Computed properties of Mg2Cu3Sb (P-3m1)

This crystal was derived from Mg2Ir3Sb (P-3m1) by replacing Ir by Cu.

The geometry is from r2SCAN (500 eV cutoff) under symmetry constraints. Values from the hybrid HSE06 follow a separate relaxation.

Computing times, on virtual CPUs of a shared AMD EPYC server
Method | k-points | One run
r2SCAN | 10×10×7 | 46 s on 1 CPU
r2SCAN+SOC | 10×10×7 | 55 s on 2 CPUs
HSE06 | 8×8×6 | 33 s on 6 CPUs
HISS+SOC | 8×8×6 | 90 s on 16 CPUs
One run is the wall time to compute the 6-atom cell from scratch, at fixed geometry with those k-points, plus any analysis of its bands, orbitals and charges, which differs between methods.

A machine-learned potential finds that this structure, once disturbed, distorts and gains at least 68 meV per atom. The plasma energy is the unscreened one, from the bands' slopes on the Fermi surface, which was sampled on a fine grid of its own, and not on the k-mesh. It is not the plasmon's energy, which is shifted by transitions between bands. Among metals that have been measured, Drude fits to optical data mostly come within 10% of such values for simple and noble metals. They are up to about 40% lower for transition metals and their compounds, and lower still for strongly correlated ones. The mean over directions is a root mean square. The product ρλ of resistivity and mean free path follows from the Fermi surface alone, which was sampled on a fine grid of its own, and not on the k-mesh. It assumes one mean free path λ for all electrons, and gives neither ρ nor λ by itself. The smaller it is, the less resistivity a thin film's or wire's surfaces add. As a guide to real films it is rough: among metals that have been measured, fits to resistivity against thickness match it for some, and are larger for most, at times tenfold. The mean over directions is a harmonic one, and can be far from the value in any one direction: here the values in the basal plane and along c differ by a factor of up to 1.5. HSE06 tends to make a metal's bands too wide and its moments too large, so a GGA is often nearer to measurement.

data_Mg2Cu3Sb
_symmetry_space_group_name_H-M 'P-3m1'
_symmetry_Int_Tables_number 164
_cell_length_a 4.39
_cell_length_b 4.39
_cell_length_c 5.828
_cell_angle_alpha 90
_cell_angle_beta 90
_cell_angle_gamma 120
loop_
_atom_site_label
_atom_site_fract_x
_atom_site_fract_y
_atom_site_fract_z
Mg1 0.3333 0.6667 0.1561
Sb1 0 0 0.5
Cu1 0 0 0
Cu2 0.6667 0.3333 0.3013

Method | Formation energy (eV/atom) | Volume per atom (Å³) | Drude plasma energy (mean over directions), in eV | Resistivity times mean free path, ρλ (mean over directions), in 10⁻¹⁶ Ω m²
r2SCAN | 0.022 | 16.21 | 6.08 | 13.2
HSE06 | −0.057 | 16.64 | n/a | n/a

It has no band gap in r2SCAN. It has none in HSE06 or HISS+SOC either.

At 0 K, PBEsol in a DFT program finds almost no stiffness against one strain. In r2SCAN it is unstable against its elements.